Relaxed structures: Cu2CdSiTe4

The Cu and Cd atoms of Cu2CdSiTe4 were arranged in different patterns on the sites that they share. All patterns used one cell of 16 atoms with 6 of these sites, and the atoms and the lattice relaxed.

Cu2CdSiTe4 (Fmm2), relaxed in PBEsol+D3(BJ) (GPAW):
{"group": "Fmm2", "cell": {"a": 8.504, "b": 8.509, "c": 11.607}, "sites": [["Cd", "4a", 0, 0, 0], ["Cu", "8b", 0.25, 0.25, 0.25], ["Si", "4a", 0, 0, 0.5], ["Te", "8c", 0, 0.2322, 0.6358], ["Te", "8d", 0.2321, 0, 0.3642]]}

Cu2CdSiTe4 (C2), relaxed in HSE06 (VASP):
{"group": "C2", "cell": {"a": 8.64, "b": 12.165, "c": 6.111, "beta": 134.97}, "sites": [["Cd", "2b", 0, 0.7501, 0.5], ["Cu", "2a", 0, 0.0002, 0], ["Cu", "2b", 0, 0.25, 0.5], ["Si", "2a", 0, 0.5, 0], ["Te", "4c", 0.2271, 0.3825, 0.968], ["Te", "4c", 0.2412, 0.1174, 0.5141]]}

Cu2CdSiTe4 (C2), relaxed in PBEsol (VASP):
{"group": "C2", "cell": {"a": 8.535, "b": 12.04, "c": 6.038, "beta": 134.98}, "sites": [["Cd", "2b", 0, 0.75, 0.5], ["Cu", "2a", 0, 0, 0], ["Cu", "2b", 0, 0.2499, 0.5], ["Si", "2a", 0, 0.5, 0], ["Te", "4c", 0.2308, 0.3814, 0.4978], ["Te", "4c", 0.233, 0.1186, 0.9641]]}

Cu2CdSiTe4 (C2), relaxed in r2SCAN (VASP):
{"group": "C2", "cell": {"a": 8.608, "b": 12.134, "c": 6.089, "beta": 134.97}, "sites": [["Cd", "2b", 0, 0.75, 0.5], ["Cu", "2a", 0, 0, 0], ["Cu", "2b", 0, 0.2499, 0.5], ["Si", "2a", 0, 0.5, 0], ["Te", "4c", 0.2288, 0.382, 0.4929], ["Te", "4c", 0.2359, 0.1181, 0.965]]}

Cu2CdSiTe4 (C2), relaxed in PBEsol+D3(BJ) (GPAW):
{"group": "C2", "cell": {"a": 8.418, "b": 11.868, "c": 5.955, "beta": 134.97}, "sites": [["Cd", "2b", 0, 0.75, 0.5], ["Cu", "2a", 0, 0.0001, 0], ["Cu", "2b", 0, 0.25, 0.5], ["Si", "2a", 0, 0.4999, 0], ["Te", "4c", 0.2321, 0.381, 0.4991], ["Te", "4c", 0.2329, 0.119, 0.9652]]}

Cu2CdSiTe4 (Aem2), relaxed in HSE06 (VASP):
{"group": "Aem2", "cell": {"a": 8.658, "b": 8.62, "c": 12.162}, "sites": [["Cd", "4b", 0.5, 0, 0.0067], ["Cu", "4a", 0, 0, 0.4939], ["Cu", "4c", 0.2327, 0.25, 0.75], ["Si", "4c", 0.2392, 0.25, 0.2508], ["Te", "4c", 0.0095, 0.25, 0.3788], ["Te", "4c", 0.4958, 0.25, 0.3558], ["Te", "8d", 0.2298, 0.0069, 0.132]]}

Cu2CdSiTe4 (Aem2), relaxed in PBEsol (VASP):
{"group": "Aem2", "cell": {"a": 8.56, "b": 8.502, "c": 12.048}, "sites": [["Cd", "4b", 0.5, 0, 0.0071], ["Cu", "4a", 0, 0, 0.4942], ["Cu", "4c", 0.2328, 0.25, 0.7498], ["Si", "4c", 0.2391, 0.25, 0.2509], ["Te", "4c", 0.004, 0.25, 0.3811], ["Te", "4c", 0.4977, 0.25, 0.8555], ["Te", "8d", 0.2274, 0.0011, 0.1307]]}

Cu2CdSiTe4 (Aem2), relaxed in r2SCAN (VASP):
{"group": "Aem2", "cell": {"a": 8.637, "b": 8.573, "c": 12.14}, "sites": [["Cd", "4b", 0.5, 0, 0.0069], ["Cu", "4a", 0, 0, 0.4945], ["Cu", "4c", 0.2332, 0.25, 0.7497], ["Si", "4c", 0.2381, 0.25, 0.251], ["Te", "4c", 0.0054, 0.25, 0.3803], ["Te", "4c", 0.4988, 0.25, 0.355], ["Te", "8d", 0.2282, 0.0035, 0.1313]]}

Cu2CdSiTe4 (Aem2), relaxed in PBEsol+D3(BJ) (GPAW):
{"group": "Aem2", "cell": {"a": 8.446, "b": 8.386, "c": 11.874}, "sites": [["Cd", "4b", 0.5, 0, 0.0072], ["Cu", "4a", 0, 0, 0.4941], ["Cu", "4c", 0.2336, 0.25, 0.7499], ["Si", "4c", 0.2396, 0.25, 0.2509], ["Te", "4c", 0.0035, 0.25, 0.3811], ["Te", "4c", 0.4968, 0.25, 0.8561], ["Te", "8d", 0.2278, 0.0004, 0.1303]]}

Cu2CdSiTe4 (Ama2), relaxed in PBEsol (VASP):
{"group": "Ama2", "cell": {"a": 8.506, "b": 8.554, "c": 12.055}, "sites": [["Cd", "4a", 0, 0, 0.9933], ["Cu", "4a", 0, 0, 0.5056], ["Cu", "4b", 0.25, 0.2363, 0.751], ["Si", "4b", 0.25, 0.2588, 0.2494], ["Te", "4b", 0.25, 0.4986, 0.1212], ["Te", "4b", 0.25, 0.4997, 0.6419], ["Te", "8c", 0.0012, 0.2309, 0.3689]]}

Cu2CdSiTe4 (Ama2), relaxed in PBEsol+D3(BJ) (GPAW):
{"group": "Ama2", "cell": {"a": 8.389, "b": 8.439, "c": 11.882}, "sites": [["Cd", "4a", 0, 0, 0.9934], ["Cu", "4a", 0, 0, 0.5053], ["Cu", "4b", 0.25, 0.2364, 0.7511], ["Si", "4b", 0.25, 0.2595, 0.2493], ["Te", "4b", 0.25, 0.4992, 0.6415], ["Te", "4b", 0.25, 0.4995, 0.1208], ["Te", "8c", 0.0005, 0.2311, 0.3693]]}
